Relaxed structures: SrCd6ZnAg3

Hydrostatic pressure was applied to SrCd6ZnAg3. The atoms and the lattice relaxed at each pressure.

SrCd6ZnAg3 (Amm2), relaxed in r2SCAN+D3(BJ)-ATM:
{"group": "Amm2", "cell": {"a": 4.545, "b": 7.886, "c": 13.314}, "sites": [["Ag", "2a", 0, 0, 0.3289], ["Ag", "4e", 0.5, 0.1868, 0.6054], ["Cd", "2a", 0, 0, 0.5345], ["Cd", "2b", 0.5, 0, 0.1978], ["Cd", "4d", 0, 0.1884, 0.7374], ["Cd", "4e", 0.5, 0.1999, 0.396], ["Sr", "2a", 0, 0, 0.9988], ["Zn", "2b", 0.5, 0, 0.7957]]}

SrCd6ZnAg3 (Amm2), relaxed in HSE06:
{"group": "Amm2", "cell": {"a": 4.594, "b": 8.018, "c": 13.562}, "sites": [["Ag", "2a", 0, 0, 0.3293], ["Ag", "4e", 0.5, 0.1877, 0.605], ["Cd", "2a", 0, 0, 0.5344], ["Cd", "2b", 0.5, 0, 0.1984], ["Cd", "4d", 0, 0.1898, 0.7371], ["Cd", "4e", 0.5, 0.1986, 0.3959], ["Sr", "2a", 0, 0, 0.9987], ["Zn", "2b", 0.5, 0, 0.7965]]}

SrCd6ZnAg3 (Amm2), at 2 GPa, relaxed in r2SCAN:
{"group": "Amm2", "cell": {"a": 4.518, "b": 7.858, "c": 13.248}, "sites": [["Ag", "2a", 0, 0, 0.6712], ["Ag", "4e", 0.5, 0.1871, 0.3947], ["Cd", "2a", 0, 0, 0.4655], ["Cd", "2b", 0.5, 0, 0.8025], ["Cd", "4d", 0, 0.1883, 0.2622], ["Cd", "4e", 0.5, 0.2004, 0.6042], ["Sr", "2a", 0, 0, 0.0012], ["Zn", "2b", 0.5, 0, 0.2041]]}

SrCd6ZnAg3 (Amm2), at 2 GPa, relaxed in PBEsol:
{"group": "Amm2", "cell": {"a": 4.48, "b": 7.776, "c": 13.092}, "sites": [["Ag", "2a", 0, 0, 0.6709], ["Ag", "4e", 0.5, 0.1864, 0.3945], ["Cd", "2a", 0, 0, 0.465], ["Cd", "2b", 0.5, 0, 0.8025], ["Cd", "4d", 0, 0.1886, 0.2623], ["Cd", "4e", 0.5, 0.2007, 0.6042], ["Sr", "2a", 0, 0, 0.0008], ["Zn", "2b", 0.5, 0, 0.2054]]}

SrCd6ZnAg3 (Amm2), at 2 GPa, relaxed in r2SCAN+D3(BJ)-ATM:
{"group": "Amm2", "cell": {"a": 4.507, "b": 7.819, "c": 13.151}, "sites": [["Ag", "2a", 0, 0, 0.6716], ["Ag", "4e", 0.5, 0.1867, 0.3945], ["Cd", "2a", 0, 0, 0.4656], ["Cd", "2b", 0.5, 0, 0.8028], ["Cd", "4d", 0, 0.1879, 0.2621], ["Cd", "4e", 0.5, 0.2002, 0.6042], ["Sr", "2a", 0, 0, 0.0011], ["Zn", "2b", 0.5, 0, 0.2039]]}

SrCd6ZnAg3 (Amm2), at 2 GPa, relaxed in HSE06:
{"group": "Amm2", "cell": {"a": 4.558, "b": 7.925, "c": 13.35}, "sites": [["Ag", "2a", 0, 0, 0.6715], ["Ag", "4e", 0.5, 0.1872, 0.3948], ["Cd", "2a", 0, 0, 0.4657], ["Cd", "2b", 0.5, 0, 0.8023], ["Cd", "4d", 0, 0.1887, 0.2623], ["Cd", "4e", 0.5, 0.1989, 0.6043], ["Sr", "2a", 0, 0, 0.0013], ["Zn", "2b", 0.5, 0, 0.2031]]}

SrCd6ZnAg3 (Amm2), at 4 GPa, relaxed in r2SCAN:
{"group": "Amm2", "cell": {"a": 4.485, "b": 7.793, "c": 13.103}, "sites": [["Ag", "2a", 0, 0, 0.6717], ["Ag", "4e", 0.5, 0.187, 0.3946], ["Cd", "2a", 0, 0, 0.4656], ["Cd", "2b", 0.5, 0, 0.803], ["Cd", "4d", 0, 0.1877, 0.2619], ["Cd", "4e", 0.5, 0.2006, 0.6043], ["Sr", "2a", 0, 0, 0.0011], ["Zn", "2b", 0.5, 0, 0.2037]]}

SrCd6ZnAg3 (Amm2), at 4 GPa, relaxed in PBEsol:
{"group": "Amm2", "cell": {"a": 4.447, "b": 7.72, "c": 12.957}, "sites": [["Ag", "2a", 0, 0, 0.6715], ["Ag", "4e", 0.5, 0.1864, 0.3944], ["Cd", "2a", 0, 0, 0.4652], ["Cd", "2b", 0.5, 0, 0.8032], ["Cd", "4d", 0, 0.188, 0.2619], ["Cd", "4e", 0.5, 0.2008, 0.6043], ["Sr", "2a", 0, 0, 0.0008], ["Zn", "2b", 0.5, 0, 0.2047]]}

SrCd6ZnAg3 (Amm2), at 4 GPa, relaxed in r2SCAN+D3(BJ)-ATM:
{"group": "Amm2", "cell": {"a": 4.481, "b": 7.767, "c": 12.984}, "sites": [["Ag", "2a", 0, 0, 0.6724], ["Ag", "4e", 0.5, 0.1864, 0.3943], ["Cd", "2a", 0, 0, 0.4655], ["Cd", "2b", 0.5, 0, 0.8036], ["Cd", "4d", 0, 0.1871, 0.2615], ["Cd", "4e", 0.5, 0.2002, 0.6046], ["Sr", "2a", 0, 0, 0.0009], ["Zn", "2b", 0.5, 0, 0.2035]]}

SrCd6ZnAg3 (Amm2), at 4 GPa, relaxed in HSE06:
{"group": "Amm2", "cell": {"a": 4.534, "b": 7.858, "c": 13.137}, "sites": [["Ag", "2a", 0, 0, 0.3275], ["Ag", "4e", 0.5, 0.1866, 0.6057], ["Cd", "2a", 0, 0, 0.5344], ["Cd", "2b", 0.5, 0, 0.1968], ["Cd", "4d", 0, 0.1877, 0.7384], ["Cd", "4e", 0.5, 0.1987, 0.3952], ["Sr", "2a", 0, 0, 0.999], ["Zn", "2b", 0.5, 0, 0.7972]]}

SrCd6ZnAg3 (Amm2), at 6 GPa, relaxed in r2SCAN:
{"group": "Amm2", "cell": {"a": 4.455, "b": 7.74, "c": 12.972}, "sites": [["Ag", "2a", 0, 0, 0.6722], ["Ag", "4e", 0.5, 0.1868, 0.3945], ["Cd", "2a", 0, 0, 0.4657], ["Cd", "2b", 0.5, 0, 0.8036], ["Cd", "4d", 0, 0.1872, 0.2615], ["Cd", "4e", 0.5, 0.2007, 0.6044], ["Sr", "2a", 0, 0, 0.001], ["Zn", "2b", 0.5, 0, 0.2033]]}

SrCd6ZnAg3 (Amm2), at 6 GPa, relaxed in PBEsol:
{"group": "Amm2", "cell": {"a": 4.418, "b": 7.675, "c": 12.831}, "sites": [["Ag", "2a", 0, 0, 0.6721], ["Ag", "4e", 0.5, 0.1863, 0.3943], ["Cd", "2a", 0, 0, 0.4653], ["Cd", "2b", 0.5, 0, 0.8039], ["Cd", "4d", 0, 0.1874, 0.2614], ["Cd", "4e", 0.5, 0.2009, 0.6045], ["Sr", "2a", 0, 0, 0.0007], ["Zn", "2b", 0.5, 0, 0.2041]]}

SrCd6ZnAg3 (Amm2), at 6 GPa, relaxed in r2SCAN+D3(BJ)-ATM:
{"group": "Amm2", "cell": {"a": 4.454, "b": 7.724, "c": 12.843}, "sites": [["Ag", "2a", 0, 0, 0.6731], ["Ag", "4e", 0.5, 0.1862, 0.3941], ["Cd", "2a", 0, 0, 0.4655], ["Cd", "2b", 0.5, 0, 0.8044], ["Cd", "4d", 0, 0.1866, 0.2611], ["Cd", "4e", 0.5, 0.2003, 0.6049], ["Sr", "2a", 0, 0, 0.0007], ["Zn", "2b", 0.5, 0, 0.203]]}

SrCd6ZnAg3 (Amm2), at 6 GPa, relaxed in HSE06:
{"group": "Amm2", "cell": {"a": 4.504, "b": 7.805, "c": 12.972}, "sites": [["Ag", "2a", 0, 0, 0.6733], ["Ag", "4e", 0.5, 0.1862, 0.394], ["Cd", "2a", 0, 0, 0.4657], ["Cd", "2b", 0.5, 0, 0.8042], ["Cd", "4d", 0, 0.187, 0.2611], ["Cd", "4e", 0.5, 0.1987, 0.6051], ["Sr", "2a", 0, 0, 0.0008], ["Zn", "2b", 0.5, 0, 0.2022]]}
